Relaxed structures: Ga2Al3Sb5

In Ga2Al3Sb5, every Sb atom was replaced by P or As. Each began in the structure of Ga2Al3Sb5, and the atoms and the lattice relaxed within its symmetry.

Ga2Al3Sb5 (R3m), relaxed in LDA (VASP):
{"group": "R3m", "cell": {"a": 4.316, "c": 52.819}, "sites": [["Al", "3a", 0, 0, 0.2005], ["Al", "3a", 0, 0, 0.3995], ["Al", "3a", 0, 0, 0.8], ["Ga", "3a", 0, 0, 0.6004], ["Ga", "3a", 0, 0, 0.9996], ["Sb", "3a", 0, 0, 0.1502], ["Sb", "3a", 0, 0, 0.3493], ["Sb", "3a", 0, 0, 0.5507], ["Sb", "3a", 0, 0, 0.7497], ["Sb", "3a", 0, 0, 0.95]]}

Ga2Al3Sb5 (R3m), relaxed in BLYP (SIESTA):
{"group": "R3m", "cell": {"a": 4.504, "c": 55.129}, "sites": [["Al", "3a", 0, 0, 0.2], ["Al", "3a", 0, 0, 0.4001], ["Al", "3a", 0, 0, 0.8], ["Ga", "3a", 0, 0, 0], ["Ga", "3a", 0, 0, 0.5999], ["Sb", "3a", 0, 0, 0.1499], ["Sb", "3a", 0, 0, 0.3501], ["Sb", "3a", 0, 0, 0.5498], ["Sb", "3a", 0, 0, 0.75], ["Sb", "3a", 0, 0, 0.95]]}

Ga2Al3P5 (R3m), relaxed in LDA (VASP):
{"group": "R3m", "cell": {"a": 3.836, "c": 46.98}, "sites": [["Al", "3a", 0, 0, 0.2003], ["Al", "3a", 0, 0, 0.3997], ["Al", "3a", 0, 0, 0.8], ["Ga", "3a", 0, 0, 0.6003], ["Ga", "3a", 0, 0, 0.9997], ["P", "3a", 0, 0, 0.1502], ["P", "3a", 0, 0, 0.3496], ["P", "3a", 0, 0, 0.5504], ["P", "3a", 0, 0, 0.7498], ["P", "3a", 0, 0, 0.95]]}

Ga2Al3P5 (R3m), relaxed in BLYP (SIESTA):
{"group": "R3m", "cell": {"a": 3.971, "c": 48.617}, "sites": [["Al", "3a", 0, 0, 0.2], ["Al", "3a", 0, 0, 0.5998], ["Al", "3a", 0, 0, 0.8001], ["Ga", "3a", 0, 0, 0.4001], ["Ga", "3a", 0, 0, 0.9999], ["P", "3a", 0, 0, 0.05], ["P", "3a", 0, 0, 0.25], ["P", "3a", 0, 0, 0.4504], ["P", "3a", 0, 0, 0.6496], ["P", "3a", 0, 0, 0.8501]]}

Ga2Al3As5 (R3m), relaxed in LDA (VASP):
{"group": "R3m", "cell": {"a": 3.983, "c": 48.767}, "sites": [["Al", "3a", 0, 0, 0.2003], ["Al", "3a", 0, 0, 0.3998], ["Al", "3a", 0, 0, 0.8], ["As", "3a", 0, 0, 0.1501], ["As", "3a", 0, 0, 0.3497], ["As", "3a", 0, 0, 0.5502], ["As", "3a", 0, 0, 0.7498], ["As", "3a", 0, 0, 0.95], ["Ga", "3a", 0, 0, 0.6001], ["Ga", "3a", 0, 0, 0.9998]]}

Ga2Al3As5 (R3m), relaxed in BLYP (SIESTA):
{"group": "R3m", "cell": {"a": 4.14, "c": 50.686}, "sites": [["Al", "3a", 0, 0, 0.2], ["Al", "3a", 0, 0, 0.5997], ["Al", "3a", 0, 0, 0.8002], ["As", "3a", 0, 0, 0.05], ["As", "3a", 0, 0, 0.2499], ["As", "3a", 0, 0, 0.4505], ["As", "3a", 0, 0, 0.6495], ["As", "3a", 0, 0, 0.8501], ["Ga", "3a", 0, 0, 0.4002], ["Ga", "3a", 0, 0, 0.9999]]}
